Relaxed structures: AgNiAsCl

Hydrostatic pressure was applied to AgNiAsCl. The atoms and the lattice relaxed at each pressure.

AgNiAsCl (R3m), at 5 GPa, relaxed in PBEsol (Quantum ESPRESSO):
{"group": "R3m", "cell": {"a": 3.167, "c": 22.551}, "sites": [["Ag", "3a", 0, 0, 0.8407], ["As", "3a", 0, 0, 0.7325], ["Cl", "3a", 0, 0, 0.2663], ["Ni", "3a", 0, 0, 0.0046]]}

AgNiAsCl (R3m), at 10 GPa, relaxed in PBEsol (Quantum ESPRESSO):
{"group": "R3m", "cell": {"a": 3.091, "c": 22.535}, "sites": [["Ag", "3a", 0, 0, 0.1591], ["As", "3a", 0, 0, 0.2664], ["Cl", "3a", 0, 0, 0.7342], ["Ni", "3a", 0, 0, 0.996]]}

AgNiAsCl (R3m), at 20 GPa, relaxed in PBEsol (Quantum ESPRESSO):
{"group": "R3m", "cell": {"a": 2.98, "c": 22.495}, "sites": [["Ag", "3a", 0, 0, 0.8411], ["As", "3a", 0, 0, 0.7351], ["Cl", "3a", 0, 0, 0.2648], ["Ni", "3a", 0, 0, 0.0032]]}
